Relaxed structures: Be

In pure Be, a fraction x of the Be atoms was replaced by Hf. Every composition used one cell of 8 atoms, and the atoms and the lattice relaxed.

HfBe (Cmmm), relaxed in PBEsol (VASP):
{"group": "Cmmm", "cell": {"a": 4.369, "b": 4.37, "c": 3.094}, "sites": [["Be", "2d", 0, 0, 0.5], ["Hf", "2b", 0, 0.5, 0]]}

Hf3Be (P63/mmc), relaxed in PBEsol (VASP):
{"group": "P6_3/mmc", "cell": {"a": 5.917, "c": 4.805}, "sites": [["Be", "2c", "1/3", "2/3", 0.25], ["Hf", "6h", 0.1725, 0.345, 0.75]]}
